Monoclinic Ge7Si5 from first principles

The starting structure is that of Ge (Fd-3m), with 5/12 of the Ge replaced by Si in one ordered arrangement.

Method
r2SCAN: meta-GGA DFT (VASP), gave the structure
HSE06: hybrid DFT (VASP), at the r2SCAN geometry
PBEsol: plane-wave DFT (VASP), relaxed for itself
PET-MAD-S 1.6: machine-learned potential, relaxed for itself

Computing times, on virtual CPUs of a shared AMD EPYC server
Method | k-points | One run
r2SCAN (VASP) | 5×7×2 | not given
r2SCAN (GPAW) | 5×7×2 | 2 min on 4 CPUs
PBEsol (VASP) | 5×7×2 | not given
SCAN (VASP) | 5×7×2 | not given
MS-PBEl (VASP) | 5×7×2 | not given
HSE06 (VASP) | 3×4×1 | not given
HSE12s (VASP) | 3×4×1 | not given
PET-MAD-S 1.6 | n/a | under 1 s on 1 CPU
One run is the wall time to compute the 12-atom cell from scratch, at fixed geometry with those k-points, plus any analysis of its bands, orbitals and charges, which differs between methods.

Structure
The crystal is monoclinic (Pm). Its primitive cell in POSCAR format:
Ge7Si5
1.0
5.5595 0 0
0 3.9399 0
-0.0001 0 11.8304
Si Ge
5 7
Direct
0.7476 0.5 0.998
0.9961 0 0.6626
0.7554 0.5 0.6631
0.496 0.5 0.5048
0.2558 0 0.5049
0.9933 0 0.998
0.5059 0.5 0.8299
0.2461 0 0.8283
0.0053 0 0.3394
0.7465 0.5 0.3387
0.5044 0.5 0.1653
0.2476 0 0.1669

Properties
Property | Method and value
Band gap (eV) | r2SCAN gives 0.62, HSE06 gives 1.00, PBEsol gives 0.32
Formation energy (eV/atom) | r2SCAN gives 0.013, PBEsol gives 0.013, PET-MAD-S 1.6 gives 0.003
Volume per atom (Å³) | r2SCAN gives 21.59, PBEsol gives 21.54, PET-MAD-S 1.6 gives 21.64
Bulk modulus (GPa) | PET-MAD-S 1.6 gives 74
Harmonic-mean hole mass (m_e) | r2SCAN gives 0.14, PBEsol gives 0.13

In r2SCAN the gap is indirect; the valence edge is mainly Ge p. The tight-binding model GFN1-xTB disagrees on the volume per atom, giving 23.26 Å³.

Stability
At 0 K, PET-MAD-S 1.6 finds no imaginary vibration in a supercell of 48 atoms.